Trigonal Ga5BN4Sb2 from first principles

Ga5BN4Sb2 was derived from Ga5AlN4As2 (P3m1; itself made from GaN by substitution) by replacing Al by B, then replacing As by Sb.

Method
The geometry is from r2SCAN (VASP, 520 eV cutoff) under symmetry constraints. Values from PBEsol (VASP) and the machine-learned potential PET-OMAD-S follow a separate relaxation.

Computing times, on virtual CPUs of a shared Intel Xeon server
Method | k-points | One run
r2SCAN (VASP) | 11×11×2 | 4.9 min on 2 CPUs
PBEsol (VASP) | 11×11×2 | 4.2 min on 1 CPU
r2SCAN+rVV10 (VASP) | 11×11×2 | 13 min on 2 CPUs
HSE06 (VASP) | 6×6×1 | 10 min on 16 CPUs
PET-OMAD-S | n/a | under 1 s on 1 CPU
One run is the wall time to compute the 12-atom cell from scratch, at fixed geometry with those k-points, plus any analysis of its bands, orbitals and charges, which differs between methods.

An atom moved by 0.9 Å as the cell relaxed, so its bonds may not be those that it was built with. A machine-learned potential finds that this structure, once disturbed, distorts and gains at least 7 meV per atom. The density of states is a broadened average over interpolated bands, and can be 20% or more from the value at the Fermi level itself.

Properties
Formation energy (eV/atom): r2SCAN gives −0.221, PBEsol gives −0.209, PET-OMAD-S gives −0.202
Volume per atom (Å³): r2SCAN gives 15.40, PBEsol gives 14.97, PET-OMAD-S gives 14.90
Density of states within 0.4 eV of E_F (states/eV per atom): r2SCAN gives 0.12, PBEsol gives 0.13

It has no band gap in r2SCAN, and the states at the Fermi level are mainly Ga p and Sb p.

Stability
At 0 K, PET-OMAD-S finds almost no stiffness against one strain.

Structure
Trigonal, P3m1 (No. 156), with a = 3.246 Å, c = 20.255 Å
N 1b (1/3, 2/3, 0.9408), 1b (1/3, 2/3, 0.4920), 1c (2/3, 1/3, 0.0689), 1b (1/3, 2/3, 0.1974)
B 1b (1/3, 2/3, 0.2722)
Ga 1c (2/3, 1/3, 0.9062), 1b (1/3, 2/3, 0.5996), 1c (2/3, 1/3, 0.4690), 1c (2/3, 1/3, 0.1635), 1b (1/3, 2/3, 0.0353)
Sb 1c (2/3, 1/3, 0.7744), 1c (2/3, 1/3, 0.3307)